Monoclinic OsRu3P8 from first principles

This crystal was built from RuP2 (Pnnm) by replacing 25% of the Ru by Os in an ordered pattern.

Our DFT code relaxed the cell in PBEsol, with our DFT code's soft PAW datasets, plane waves to 420 eV, Gaussian smearing of 0.02 eV. That geometry also served for GLLB-SC (GPAW). A copy was also relaxed with the machine-learned potential PET-OMat-S.

Computing times, on virtual CPUs of a shared Intel Xeon (Granite Rapids) server
Method | k-points | One run
PBEsol (our DFT code) | 5×5×4 | 61 s on 1 CPU
GLLB-SC (GPAW) | 5×5×4 | not given
PET-OMat-S | n/a | under 1 s on 1 CPU
One run is the wall time to compute the 12-atom cell from scratch, at fixed geometry with those k-points, plus any analysis of its bands, orbitals and charges, which differs between methods.

Spin-orbit coupling is left out of the properties listed below, though the crystal holds Os. The formation energy's elemental references include orthorhombic P. In PBEsol, the conduction edge lies off the points of symmetry and was only roughly located, which at times puts the electron mass 10% or more off.

The crystal is monoclinic (C2/m). Its primitive cell in extended XYZ format, in Å:
12
Lattice="0 0 5.7497 5.1003 0.0011 2.8749 0.0013 5.8741 0" pbc="T T T"
P 1.721 5.123 1.437
P 1.721 5.124 4.312
P 3.38 0.752 7.187
P 3.381 0.752 4.312
P 0.827 2.182 5.745
P 0.827 2.182 2.879
P 4.274 3.693 5.745
P 4.274 3.693 2.879
Os 2.551 2.938 1.437
Ru 2.551 2.938 4.312
Ru 0 0 0
Ru 0 0 2.875

Band gap (eV): PBEsol gives 0.54, GLLB-SC gives 0.83
Formation energy (eV/atom): PBEsol gives −0.681, PET-OMat-S gives −0.597
Volume per atom (Å³): PBEsol gives 14.36, PET-OMat-S gives 14.79
Bulk modulus (GPa): PBEsol gives 213, PET-OMat-S gives 193
Harmonic-mean electron mass (m_e): PBEsol gives 0.712, GLLB-SC gives 0.623

In PBEsol the gap is indirect; the valence edge is mainly P p; the conduction edge is mainly Ru d and P p.

At 0 K, PBEsol finds no imaginary vibration at the zone centre.